Computed properties of BeHg2Te3 (Cmc21)

The starting structure is a calculated one from the Open Quantum Materials Database.

Method
We optimised the atoms and lattice with plane-wave r2SCAN in our DFT code, keeping the symmetry. We then ran the hybrid HSE06 (VASP) on the result.

Computing times, on virtual CPUs of a shared AMD EPYC server
Method | k-points | One run
r2SCAN (our DFT code) | 4×4×4 | 2.6 min on 1 CPU
r2SCAN+D3(BJ)-ATM (our DFT code) | 4×4×4 | 68 s on 1 CPU
TASK (GPAW) | 4×4×4 | not given
B1WC (VASP) | 2×2×2 | not given
HSE06 (VASP) | 2×2×2 | not given
One run is the wall time to compute the 12-atom cell from scratch, at fixed geometry with those k-points, plus any analysis of its bands, orbitals and charges, which differs between methods.

Spin-orbit coupling is left out of the properties listed below, though the crystal holds Hg and Te. For the thermal conductivity, force constants were fitted to randomly displaced supercells, with k-meshes of their own, for the phonons' Boltzmann equation with three-phonon, four-phonon and isotope scattering. The crystal is perfect, ordered and at its 0 K volume, and conduction and scattering by electrons are left out. With r2SCAN or PBEsol, half of about 90 measured crystals came within a fifth and nine in ten within a factor of 2, not counting the softest and most anharmonic, for which no value is given. Heat that tunnels between modes is added, by Wigner's formula. A random alloy can conduct several times less than an ordered one, and tens of times less if its masses differ widely. A learned potential lacks long-range dipole forces, and is typically 10 to 25% from DFT.

Properties
Property | r2SCAN | HSE06
Band gap (eV) | 0.77 | 1.19
Formation energy (eV/atom) | −0.270 | n/a
Volume per atom (Å³) | 30.40 | n/a
Mean lattice thermal conductivity at 300 K (W/(m K)) | 0.97 | n/a

In r2SCAN the gap is direct; the valence edge is mainly Te p; the conduction edge is mainly Hg s and Te s. With a new fit of force constants to other supercells, with denser k-meshes, and a denser mesh of phonons, r2SCAN gives a mean lattice thermal conductivity at 300 K of 1.08 W/(m K). PBEsol in our DFT code disagrees on the mean lattice thermal conductivity at 300 K, giving 1.40 W/(m K). Local-orbital PBEsol+D3 in the program GPAW disagrees on the band gap, giving 0.36 eV.

Stability
At 0 K, r2SCAN finds no imaginary vibration at the zone centre.

Structure
data_BeHg2Te3
_symmetry_space_group_name_H-M 'Cmc21'
_symmetry_Int_Tables_number 36
_cell_length_a 13.198
_cell_length_b 7.641
_cell_length_c 7.234
_cell_angle_alpha 90
_cell_angle_beta 90
_cell_angle_gamma 90
loop_
_atom_site_label
_atom_site_fract_x
_atom_site_fract_y
_atom_site_fract_z
Be1 0 0.3455 0.0071
Te1 0 0.6313 0.1626
Te2 0.1504 0.1863 0.1095
Hg1 0.3412 0.3298 0.0005